Relaxed structures: AlB2N2P

Biaxial strain was applied to AlB2N2P in the (0001) plane. Positive strain is tensile. Indices refer to the conventional cell of the ordered crystal (P3m1). The atoms and the rest of the lattice relaxed, so that the only stress is the imposed one.

AlB2N2P (P3m1), relaxed in r2SCAN (VASP):
{"group": "P3m1", "cell": {"a": 2.988, "c": 7.421}, "sites": [["Al", "1a", 0, 0, 0.6271], ["B", "1b", "1/3", "2/3", 0.0484], ["B", "1c", "2/3", "1/3", 0.3316], ["N", "1b", "1/3", "2/3", 0.2602], ["N", "1c", "2/3", "1/3", 0.5368], ["P", "1a", 0, 0, 0.946]]}

AlB2N2P (P3m1), relaxed in LAK (VASP):
{"group": "P3m1", "cell": {"a": 3.003, "c": 7.442}, "sites": [["Al", "1a", 0, 0, 0.6269], ["B", "1b", "1/3", "2/3", 0.0476], ["B", "1c", "2/3", "1/3", 0.3321], ["N", "1b", "1/3", "2/3", 0.2599], ["N", "1c", "2/3", "1/3", 0.5375], ["P", "1a", 0, 0, 0.9459]]}

AlB2N2P (P3m1), relaxed in PBE (SIESTA):
{"group": "P3m1", "cell": {"a": 3.007, "c": 7.487}, "sites": [["Al", "1a", 0, 0, 0.6278], ["B", "1b", "1/3", "2/3", 0.0498], ["B", "1c", "2/3", "1/3", 0.3307], ["N", "1b", "1/3", "2/3", 0.2603], ["N", "1c", "2/3", "1/3", 0.5359], ["P", "1a", 0, 0, 0.9456]]}

AlB2N2P (P3m1), -1.5% biaxial strain in the (0001) plane, relaxed in r2SCAN (VASP) (doubtful: the k-mesh, or the interpolation on it, may be too coarse):
{"group": "P3m1", "cell": {"a": 2.943, "c": 7.456}, "sites": [["Al", "1a", 0, 0, 0.628], ["B", "1b", "1/3", "2/3", 0.0498], ["B", "1c", "2/3", "1/3", 0.3309], ["N", "1b", "1/3", "2/3", 0.2603], ["N", "1c", "2/3", "1/3", 0.5356], ["P", "1a", 0, 0, 0.9455]]}

AlB2N2P (P3m1), -1.5% biaxial strain in the (0001) plane, relaxed in PBEsol (VASP) (doubtful: the k-mesh, or the interpolation on it, may be too coarse):
{"group": "P3m1", "cell": {"a": 2.931, "c": 7.484}, "sites": [["Al", "1a", 0, 0, 0.6286], ["B", "1b", "1/3", "2/3", 0.0524], ["B", "1c", "2/3", "1/3", 0.3301], ["N", "1b", "1/3", "2/3", 0.2603], ["N", "1c", "2/3", "1/3", 0.5334], ["P", "1a", 0, 0, 0.9452]]}

AlB2N2P (P3m1), -1.5% biaxial strain in the (0001) plane, relaxed in LDA (Quantum ESPRESSO) (doubtful: the k-mesh, or the interpolation on it, may be too coarse):
{"group": "P3m1", "cell": {"a": 2.91, "c": 7.44}, "sites": [["Al", "1a", 0, 0, 0.6288], ["B", "1b", "1/3", "2/3", 0.0525], ["B", "1c", "2/3", "1/3", 0.33], ["N", "1b", "1/3", "2/3", 0.2603], ["N", "1c", "2/3", "1/3", 0.5332], ["P", "1a", 0, 0, 0.9452]]}

AlB2N2P (P3m1), -1.5% biaxial strain in the (0001) plane, relaxed in LAK (VASP):
{"group": "P3m1", "cell": {"a": 2.958, "c": 7.47}, "sites": [["Al", "1a", 0, 0, 0.6279], ["B", "1b", "1/3", "2/3", 0.0486], ["B", "1c", "2/3", "1/3", 0.3313], ["N", "1b", "1/3", "2/3", 0.26], ["N", "1c", "2/3", "1/3", 0.5366], ["P", "1a", 0, 0, 0.9456]]}

AlB2N2P (P3m1), -1.5% biaxial strain in the (0001) plane, relaxed in PBE (SIESTA) (doubtful: the k-mesh, or the interpolation on it, may be too coarse):
{"group": "P3m1", "cell": {"a": 2.962, "c": 7.522}, "sites": [["Al", "1a", 0, 0, 0.6285], ["B", "1b", "1/3", "2/3", 0.0513], ["B", "1c", "2/3", "1/3", 0.3301], ["N", "1b", "1/3", "2/3", 0.2604], ["N", "1c", "2/3", "1/3", 0.5347], ["P", "1a", 0, 0, 0.945]]}

AlB2N2P (P3m1), -0.75% biaxial strain in the (0001) plane, relaxed in r2SCAN (VASP):
{"group": "P3m1", "cell": {"a": 2.965, "c": 7.438}, "sites": [["Al", "1a", 0, 0, 0.6276], ["B", "1b", "1/3", "2/3", 0.0489], ["B", "1c", "2/3", "1/3", 0.3312], ["N", "1b", "1/3", "2/3", 0.2602], ["N", "1c", "2/3", "1/3", 0.5362], ["P", "1a", 0, 0, 0.9458]]}

AlB2N2P (P3m1), -0.75% biaxial strain in the (0001) plane, relaxed in PBEsol (VASP) (doubtful: the k-mesh, or the interpolation on it, may be too coarse):
{"group": "P3m1", "cell": {"a": 2.953, "c": 7.458}, "sites": [["Al", "1a", 0, 0, 0.6283], ["B", "1b", "1/3", "2/3", 0.0511], ["B", "1c", "2/3", "1/3", 0.3302], ["N", "1b", "1/3", "2/3", 0.2603], ["N", "1c", "2/3", "1/3", 0.5343], ["P", "1a", 0, 0, 0.9458]]}

AlB2N2P (P3m1), -0.75% biaxial strain in the (0001) plane, relaxed in LDA (Quantum ESPRESSO) (doubtful: the k-mesh, or the interpolation on it, may be too coarse):
{"group": "P3m1", "cell": {"a": 2.932, "c": 7.415}, "sites": [["Al", "1a", 0, 0, 0.6284], ["B", "1b", "1/3", "2/3", 0.0512], ["B", "1c", "2/3", "1/3", 0.3301], ["N", "1b", "1/3", "2/3", 0.2603], ["N", "1c", "2/3", "1/3", 0.5341], ["P", "1a", 0, 0, 0.9459]]}

AlB2N2P (P3m1), -0.75% biaxial strain in the (0001) plane, relaxed in LAK (VASP):
{"group": "P3m1", "cell": {"a": 2.98, "c": 7.456}, "sites": [["Al", "1a", 0, 0, 0.6274], ["B", "1b", "1/3", "2/3", 0.0481], ["B", "1c", "2/3", "1/3", 0.3317], ["N", "1b", "1/3", "2/3", 0.26], ["N", "1c", "2/3", "1/3", 0.5371], ["P", "1a", 0, 0, 0.9458]]}

AlB2N2P (P3m1), -0.75% biaxial strain in the (0001) plane, relaxed in PBE (SIESTA) (doubtful: the k-mesh, or the interpolation on it, may be too coarse):
{"group": "P3m1", "cell": {"a": 2.984, "c": 7.507}, "sites": [["Al", "1a", 0, 0, 0.6281], ["B", "1b", "1/3", "2/3", 0.0508], ["B", "1c", "2/3", "1/3", 0.3304], ["N", "1b", "1/3", "2/3", 0.2603], ["N", "1c", "2/3", "1/3", 0.5352], ["P", "1a", 0, 0, 0.9452]]}

AlB2N2P (P3m1), +0.75% biaxial strain in the (0001) plane, relaxed in r2SCAN (VASP):
{"group": "P3m1", "cell": {"a": 3.01, "c": 7.406}, "sites": [["Al", "1a", 0, 0, 0.6267], ["B", "1b", "1/3", "2/3", 0.0479], ["B", "1c", "2/3", "1/3", 0.332], ["N", "1b", "1/3", "2/3", 0.2601], ["N", "1c", "2/3", "1/3", 0.5373], ["P", "1a", 0, 0, 0.9461]]}

AlB2N2P (P3m1), +0.75% biaxial strain in the (0001) plane, relaxed in PBEsol (VASP) (doubtful: the k-mesh, or the interpolation on it, may be too coarse):
{"group": "P3m1", "cell": {"a": 2.998, "c": 7.425}, "sites": [["Al", "1a", 0, 0, 0.6273], ["B", "1b", "1/3", "2/3", 0.0499], ["B", "1c", "2/3", "1/3", 0.3308], ["N", "1b", "1/3", "2/3", 0.2602], ["N", "1c", "2/3", "1/3", 0.5354], ["P", "1a", 0, 0, 0.9462]]}

AlB2N2P (P3m1), +0.75% biaxial strain in the (0001) plane, relaxed in LDA (Quantum ESPRESSO) (doubtful: the k-mesh, or the interpolation on it, may be too coarse):
{"group": "P3m1", "cell": {"a": 2.976, "c": 7.381}, "sites": [["Al", "1a", 0, 0, 0.6275], ["B", "1b", "1/3", "2/3", 0.0501], ["B", "1c", "2/3", "1/3", 0.3307], ["N", "1b", "1/3", "2/3", 0.2602], ["N", "1c", "2/3", "1/3", 0.5353], ["P", "1a", 0, 0, 0.9462]]}

AlB2N2P (P3m1), +0.75% biaxial strain in the (0001) plane, relaxed in LAK (VASP):
{"group": "P3m1", "cell": {"a": 3.025, "c": 7.428}, "sites": [["Al", "1a", 0, 0, 0.6265], ["B", "1b", "1/3", "2/3", 0.0471], ["B", "1c", "2/3", "1/3", 0.3325], ["N", "1b", "1/3", "2/3", 0.2598], ["N", "1c", "2/3", "1/3", 0.538], ["P", "1a", 0, 0, 0.946]]}

AlB2N2P (P3m1), +0.75% biaxial strain in the (0001) plane, relaxed in PBE (SIESTA):
{"group": "P3m1", "cell": {"a": 3.029, "c": 7.471}, "sites": [["Al", "1a", 0, 0, 0.6274], ["B", "1b", "1/3", "2/3", 0.0491], ["B", "1c", "2/3", "1/3", 0.331], ["N", "1b", "1/3", "2/3", 0.2602], ["N", "1c", "2/3", "1/3", 0.5365], ["P", "1a", 0, 0, 0.9458]]}

AlB2N2P (P3m1), +1.5% biaxial strain in the (0001) plane, relaxed in r2SCAN (VASP):
{"group": "P3m1", "cell": {"a": 3.032, "c": 7.392}, "sites": [["Al", "1a", 0, 0, 0.6263], ["B", "1b", "1/3", "2/3", 0.0474], ["B", "1c", "2/3", "1/3", 0.3323], ["N", "1b", "1/3", "2/3", 0.2601], ["N", "1c", "2/3", "1/3", 0.5377], ["P", "1a", 0, 0, 0.9462]]}

AlB2N2P (P3m1), +1.5% biaxial strain in the (0001) plane, relaxed in PBEsol (VASP):
{"group": "P3m1", "cell": {"a": 3.02, "c": 7.402}, "sites": [["Al", "1a", 0, 0, 0.627], ["B", "1b", "1/3", "2/3", 0.0489], ["B", "1c", "2/3", "1/3", 0.3311], ["N", "1b", "1/3", "2/3", 0.2602], ["N", "1c", "2/3", "1/3", 0.5363], ["P", "1a", 0, 0, 0.9466]]}

AlB2N2P (P3m1), +1.5% biaxial strain in the (0001) plane, relaxed in LDA (Quantum ESPRESSO):
{"group": "P3m1", "cell": {"a": 2.999, "c": 7.36}, "sites": [["Al", "1a", 0, 0, 0.6271], ["B", "1b", "1/3", "2/3", 0.0491], ["B", "1c", "2/3", "1/3", 0.331], ["N", "1b", "1/3", "2/3", 0.2602], ["N", "1c", "2/3", "1/3", 0.536], ["P", "1a", 0, 0, 0.9466]]}

AlB2N2P (P3m1), +1.5% biaxial strain in the (0001) plane, relaxed in LAK (VASP):
{"group": "P3m1", "cell": {"a": 3.048, "c": 7.414}, "sites": [["Al", "1a", 0, 0, 0.6261], ["B", "1b", "1/3", "2/3", 0.0467], ["B", "1c", "2/3", "1/3", 0.3329], ["N", "1b", "1/3", "2/3", 0.2597], ["N", "1c", "2/3", "1/3", 0.5384], ["P", "1a", 0, 0, 0.9461]]}

AlB2N2P (P3m1), +1.5% biaxial strain in the (0001) plane, relaxed in PBE (SIESTA):
{"group": "P3m1", "cell": {"a": 3.052, "c": 7.456}, "sites": [["Al", "1a", 0, 0, 0.627], ["B", "1b", "1/3", "2/3", 0.0486], ["B", "1c", "2/3", "1/3", 0.3313], ["N", "1b", "1/3", "2/3", 0.2601], ["N", "1c", "2/3", "1/3", 0.537], ["P", "1a", 0, 0, 0.946]]}

AlB2N2P (P3m1), +1.5% biaxial strain in the (0001) plane, other dimensions held, relaxed in r2SCAN (VASP):
{"group": "P3m1", "cell": {"a": 3.032, "c": 7.422}, "sites": [["Al", "1a", 0, 0, 0.6262], ["B", "1b", "1/3", "2/3", 0.0477], ["B", "1c", "2/3", "1/3", 0.3323], ["N", "1b", "1/3", "2/3", 0.26], ["N", "1c", "2/3", "1/3", 0.5374], ["P", "1a", 0, 0, 0.9464]]}

AlB2N2P (P3m1), +1.5% biaxial strain in the (0001) plane, other dimensions held, relaxed in PBEsol (VASP):
{"group": "P3m1", "cell": {"a": 3.02, "c": 7.442}, "sites": [["Al", "1a", 0, 0, 0.6269], ["B", "1b", "1/3", "2/3", 0.0493], ["B", "1c", "2/3", "1/3", 0.3311], ["N", "1b", "1/3", "2/3", 0.26], ["N", "1c", "2/3", "1/3", 0.5357], ["P", "1a", 0, 0, 0.9469]]}

AlB2N2P (P3m1), +1.5% biaxial strain in the (0001) plane, other dimensions held, relaxed in LDA (Quantum ESPRESSO):
{"group": "P3m1", "cell": {"a": 2.999, "c": 7.398}, "sites": [["Al", "1a", 0, 0, 0.6271], ["B", "1b", "1/3", "2/3", 0.0495], ["B", "1c", "2/3", "1/3", 0.331], ["N", "1b", "1/3", "2/3", 0.26], ["N", "1c", "2/3", "1/3", 0.5355], ["P", "1a", 0, 0, 0.9469]]}

AlB2N2P (P3m1), +1.5% biaxial strain in the (0001) plane, other dimensions held, relaxed in LAK (VASP):
{"group": "P3m1", "cell": {"a": 3.048, "c": 7.443}, "sites": [["Al", "1a", 0, 0, 0.6261], ["B", "1b", "1/3", "2/3", 0.0469], ["B", "1c", "2/3", "1/3", 0.3329], ["N", "1b", "1/3", "2/3", 0.2597], ["N", "1c", "2/3", "1/3", 0.5381], ["P", "1a", 0, 0, 0.9463]]}

AlB2N2P (P3m1), +1.5% biaxial strain in the (0001) plane, other dimensions held, relaxed in PBE (SIESTA):
{"group": "P3m1", "cell": {"a": 3.052, "c": 7.487}, "sites": [["Al", "1a", 0, 0, 0.6269], ["B", "1b", "1/3", "2/3", 0.0489], ["B", "1c", "2/3", "1/3", 0.3314], ["N", "1b", "1/3", "2/3", 0.26], ["N", "1c", "2/3", "1/3", 0.5366], ["P", "1a", 0, 0, 0.9462]]}
